Crystal record: Ho7Co4InGe12 (P4/m)

The starting structure is Materials Project mp-570940.

VASP relaxed the atoms and the lattice in PBE, with PBE PAW potentials (Co, Ge_d, In_d, Ho_3), a 520 eV cutoff, Gaussian smearing of 0.1 eV and 3×3×6 k-points along the computed cell's own vectors. The spins are collinear and spin–orbit coupling is left out, so no moment has an orbital part. An atom's moment is the part within a sphere round it, so the atoms' moments needn't add up to the cell's.

Computing times, on virtual CPUs of a shared server
Method | k-points | Work | Runs | Total CPU time
PBE (VASP) | 3×3×6 | 1 cell of 24 atoms, relaxed | 5 | 7.8 h
A total includes any relaxation, mostly from another method's geometry, and further runs for band edges, spin states, other properties or references, whose cells and meshes can differ.

The 4f electrons of Ho are frozen in the core, as in Ho³⁺, so no computed moment includes theirs. By Hund's rules the free ion has 10 μB, from spin and orbit together, and a crystal's field can lower that. The PBE formation energy is against the pure elements, each relaxed by the same method, and has no fitted corrections. In a test on known compounds, such values lay typically 0.05 eV per atom from measured enthalpies, and over 0.18 in one case of ten. It doesn't show whether the crystal is stable against other compounds.

The crystal is tetragonal (P4/m). Its 24-atom cell in fractional coordinates:
a, b, c = 10.353, 10.353, 4.192 Å; α, β, γ = 90°, 90°, 90°
Co 0.1175 0.2773 0
Co 0.7227 0.1175 0
Co 0.8825 0.7227 0
Co 0.2773 0.8825 0
Ge 0.4852 0.7867 0
Ge 0.7867 0.5148 0
Ge 0.5148 0.2133 0
Ge 0.0648 0.1959 0.5
Ge 0.8872 0.2863 0
Ge 0.7137 0.8872 0
Ge 0.9352 0.8041 0.5
Ge 0.8041 0.0648 0.5
Ge 0.1128 0.7137 0
Ge 0.1959 0.9352 0.5
Ge 0.2863 0.1128 0
Ge 0.2133 0.4852 0
In 0.5 0.5 0
Ho 0.6739 0.6785 0.5
Ho 0.3215 0.6739 0.5
Ho 0 0 0
Ho 0.3261 0.3215 0.5
Ho 0 0.5 0.5
Ho 0.6785 0.3261 0.5
Ho 0.5 0 0.5

Spin moments in μB, without the 4f electrons of Ho, in the same order of atoms:
PBE: 0.00 0.00 0.00 0.00 0.00 0.00 0.00 0.00 0.00 0.00 0.00 0.00 0.00 0.00 0.00 0.00 0.00 0.00 0.00 0.00 0.00 0.00 0.00 0.00

Property | Method and value
Net spin moment of the 24-atom cell, without the 4f electrons of Ho | PBE gives 0.00 μB
Formation energy | PBE gives −0.676 eV/atom
Volume | PBE gives 18.72 Å³ per atom

In PBE the state given has no atom with a moment of 0.1 μB or more, and no gap or one of under 0.1 eV. Its spins started with sizes of 2.5 μB on Co. The crystal was first relaxed from a start with parallel spins, and two other patterns of signs were then tried at that geometry. Both ended with much the same moments as the first. An order that wasn't tried may lie lower. The relaxation kept the symmetry of the atoms and their starting spins. Any distortions of under 0.02 Å were then averaged out.

The measured lattice constant a is 10.357 Å at 293 K (Chondroudi et al., 2007), while PBE gives 10.353 Å. The measured lattice constant c is 4.1538 Å at 293 K (Chondroudi et al., 2007), while PBE gives 4.192 Å.